Relaxed structures: CoCrFeO4

In CoCrFeO4, one Fe atom in 4 was replaced by Ni or Pb. All runs used one cell of 28 atoms, in which the atoms and the lattice relaxed.

Ni substituting for Fe in CoCrFeO4 (Imma), 1 in 4, spin-polarized, not the ground state, relaxed in r2SCAN:
28
Lattice="-5.8416 0 0 0 -5.9438 0 0 0 8.3748" pbc="T T T"
O -4.495 -1.486 0.022
O -1.347 -1.486 0.022
Fe -2.921 -1.486 1.106
O 0 -5.889 1.977
O 0 -3.027 1.977
Co -4.393 -4.458 2.113
Co -1.448 -4.458 2.113
O -2.921 -5.88 2.193
O -2.921 -3.036 2.193
Fe 0 -1.486 3.111
Cr -2.921 -5.926 4.186
O -4.246 -4.458 4.177
O -1.596 -4.458 4.177
Cr -2.921 -2.99 4.186
O -4.264 -1.486 4.173
O -1.577 -1.486 4.173
Ni 0 -4.458 5.324
O -2.921 -2.888 6.178
O -2.921 -0.084 6.178
Co -4.389 -1.486 6.279
Co -1.452 -1.486 6.279
O 0 -2.83 6.398
O 0 -0.142 6.398
Fe -2.921 -4.458 7.27
O -4.497 -4.458 8.35
O -1.345 -4.458 8.35
Cr 0 -2.964 8.361
Cr 0 -0.008 8.361

Ni substituting for Fe in CoCrFeO4 (Imma), 1 in 4, spin-polarized, not the ground state, relaxed in PBEsol (doubtful):
28
Lattice="-5.7229 0 0 0 -5.85 0 0 0 8.069" pbc="T T T"
O -4.398 -4.388 0.094
O -1.325 -4.388 0.094
Fe -2.861 -1.463 1.053
O 0 -5.69 1.966
Co -4.295 -4.388 2.024
Co -1.428 -4.388 2.024
O 0 -3.085 1.966
O -2.861 -5.685 2.064
O -2.861 -3.09 2.064
Fe 0 -1.463 2.999
O -4.17 -4.388 3.944
O -1.553 -4.388 3.944
Cr -2.861 -5.829 4.038
Cr -2.861 -2.946 4.038
O -4.182 -1.463 4.125
O -1.541 -1.463 4.125
Ni 0 -4.388 5.159
O -2.861 -2.758 6
Co -4.301 -1.463 6.048
Co -1.422 -1.463 6.048
O -2.861 -0.167 6
O 0 -2.734 6.092
O 0 -0.191 6.092
Fe -2.861 -4.388 6.979
O -4.403 -1.463 7.973
O -1.32 -1.463 7.973
Cr 0 -5.846 8.054
Cr 0 -2.929 8.054

Pb substituting for Fe in CoCrFeO4 (Imma), 1 in 4, spin-polarized, not the ground state, relaxed in r2SCAN:
28
Lattice="-5.9437 0 0 0 -5.9789 0 0 0 8.6022" pbc="T T T"
Cr 0 -2.972 0.07
O -4.571 -1.495 0.076
O -1.373 -1.495 0.076
Cr 0 -0.017 0.07
Fe -2.972 -1.495 1.128
O 0 -5.92 2.069
Co -4.438 -4.484 2.078
Co -1.506 -4.484 2.078
O 0 -3.049 2.069
O -2.972 -5.945 2.23
O -2.972 -3.023 2.23
Fe 0 -1.495 3.187
O -4.204 -4.484 4.093
O -1.74 -4.484 4.093
Cr -2.972 -2.978 4.236
Cr -2.972 -0.012 4.236
O -4.354 -1.495 4.3
O -1.59 -1.495 4.3
Pb 0 -4.484 5.443
O -2.972 -2.969 6.283
O -2.972 -0.021 6.283
Co -4.415 -1.495 6.512
Co -1.529 -1.495 6.512
O 0 -2.762 6.763
O 0 -0.228 6.763
Fe -2.972 -4.484 7.48
O -4.579 -4.484 8.583
O -1.365 -4.484 8.583

Pb substituting for Fe in CoCrFeO4 (Imma), 1 in 4, spin-polarized, not the ground state, relaxed in PBEsol (doubtful):
28
Lattice="-5.8125 0 0 0 -5.9308 0 0 0 8.2916" pbc="T T T"
O -4.489 -4.448 0.067
O -1.323 -4.448 0.067
Cr 0 -2.953 0.076
Cr 0 -0.012 0.076
Fe -2.906 -1.483 1.104
O 0 -5.767 2.045
Co -4.344 -4.448 1.993
Co -1.468 -4.448 1.993
O 0 -3.129 2.045
O -2.906 -5.782 2.074
O -2.906 -3.114 2.074
Fe 0 -1.483 3.054
O -4.108 -4.448 3.85
O -1.705 -4.448 3.85
Cr -2.906 -2.939 4.085
Cr -2.906 -0.027 4.085
O -4.264 -1.483 4.276
O -1.549 -1.483 4.276
Pb 0 -4.448 5.223
O -2.906 -2.821 6.109
O -2.906 -0.144 6.109
Co -4.332 -1.483 6.286
Co -1.481 -1.483 6.286
O 0 -2.635 6.483
O 0 -0.33 6.483
Fe -2.906 -4.448 7.19
O -4.463 -1.483 8.265
O -1.349 -1.483 8.265
